Relaxed structures: In3Al2P5

One point defect at a time was put into In3Al2P5: Al vacancy (site 1 of 2); Al vacancy (site 2 of 2); O interstitial. The perfect cell has 30 atoms. Its lattice was held, and the atoms relaxed.

In3Al2P5 (Cm), relaxed in PBE (VASP):
{"group": "Cm", "cell": {"a": 7.068, "b": 4.081, "c": 16.855, "beta": 98.03}, "sites": [["Al", "2a", 0.1007, 0.5, 0.8025], ["Al", "2a", 0.399, 0, 0.1976], ["In", "2a", 0.2013, 0, 0.6044], ["In", "2a", 0.2985, 0.5, 0.3947], ["In", "2a", 0.5, 0.5, 0.9994], ["P", "2a", 0.0533, 0.5, 0.6605], ["P", "2a", 0.1506, 0, 0.4509], ["P", "2a", 0.2464, 0.5, 0.2398], ["P", "2a", 0.352, 0, 0.0556], ["P", "2a", 0.4481, 0.5, 0.8447]]}

A neutral Al vacancy (site 1 of 2) in In3Al2P5 (Cm), 30-atom cell, spin-polarized, relaxed in PBE (VASP):
29
Lattice="6.1208 -3.5338 0 0 -7.0677 0 2.0403 -1.1779 -16.6897" pbc="T T T"
P 2.043 -5.882 -15.792
P 6.13 -5.895 -15.783
P 4.075 -2.362 -15.792
Al 4.083 -9.424 -13.413
Al 2.042 -5.892 -13.413
Al 6.122 -5.89 -13.403
P 6.123 -10.597 -12.69
P 4.078 -7.071 -12.69
P 2.045 -3.537 -12.69
In 6.126 -10.599 -10.091
In 4.08 -7.073 -10.091
In 2.049 -3.539 -10.089
P 6.127 -8.233 -9.133
P 4.1 -4.723 -9.134
P 2.032 -1.189 -9.133
In 6.119 -8.128 -6.535
In 4.179 -4.769 -6.537
In 1.937 -1.236 -6.535
P 2.04 -5.889 -5.725
P 4.08 -2.356 -5.725
P 6.121 -5.89 -5.318
Al 2.038 -5.879 -3.348
Al 4.071 -2.359 -3.348
P 6.116 -10.44 -2.62
P 3.939 -7.145 -2.62
P 2.155 -3.6 -2.629
In 4.084 -7.066 -0.082
In 2.041 -3.534 -0.09
In 6.121 -3.538 -0.082

A neutral Al vacancy (site 2 of 2) in In3Al2P5 (Cm), 30-atom cell, spin-polarized, relaxed in PBE (VASP):
29
Lattice="6.1208 -3.5338 0 0 -7.0677 0 2.0403 -1.1779 -16.6897" pbc="T T T"
In 6.018 -8.307 -16.629
In 4.082 -4.592 -16.629
In 2.147 -1.24 -16.63
P 2.042 -5.891 -15.823
P 6.123 -5.89 -15.823
P 4.084 -2.358 -15.384
Al 2.038 -5.891 -13.451
Al 6.121 -5.887 -13.451
P 4.079 -6.924 -12.729
P 1.915 -3.605 -12.729
P 6.242 -3.604 -12.73
In 4.08 -7.073 -10.189
In 2.045 -3.531 -10.189
In 6.122 -3.535 -10.19
P 6.115 -8.251 -9.198
P 4.083 -4.704 -9.198
P 2.051 -1.184 -9.185
In 6.118 -8.245 -6.626
In 4.079 -4.71 -6.626
In 2.038 -1.177 -6.609
P 2.039 -5.881 -5.664
P 6.113 -5.893 -5.664
P 4.084 -2.358 -5.661
Al 2.039 -5.888 -3.271
Al 6.119 -5.89 -3.271
Al 4.081 -2.356 -3.267
P 4.066 -7.076 -2.564
P 2.04 -3.518 -2.564
P 6.134 -3.541 -2.564

A neutral O interstitial in In3Al2P5 (Cm), 30-atom cell, relaxed in PBE (VASP):
31
Lattice="6.1208 -3.5338 0 0 -7.0677 0 2.0403 -1.1779 -16.6897" pbc="T T T"
P 2.026 -6.04 -15.844
P 6.116 -6.01 -15.783
P 4.056 -2.472 -15.778
Al 2.024 -6.279 -13.505
Al 4.14 -9.412 -13.415
Al 6.03 -5.88 -13.418
O 2.023 -4.738 -12.751
P 4.123 -7.164 -12.693
P 6.045 -3.632 -12.694
P 2.024 -3.15 -12.53
In 6.11 -10.497 -10.116
In 4.066 -6.961 -10.114
In 2.028 -3.292 -9.971
P 6.116 -8.135 -9.19
P 4.06 -4.599 -9.186
P 2.028 -8.035 -9.061
In 6.1 -8.223 -6.631
In 4.067 -4.687 -6.626
In 2.023 -8.187 -6.524
P 4.07 -9.407 -5.676
P 6.096 -5.878 -5.681
P 2.023 -5.829 -5.65
Al 2.027 -5.897 -3.294
Al 6.1 -5.923 -3.316
Al 4.067 -2.381 -3.31
P 4.062 -7.098 -2.607
P 2.025 -3.553 -2.597
P 6.108 -3.574 -2.637
In 6.106 -3.671 -0.076
In 4.054 -7.191 -0.029
In 2.038 -3.651 -0.022
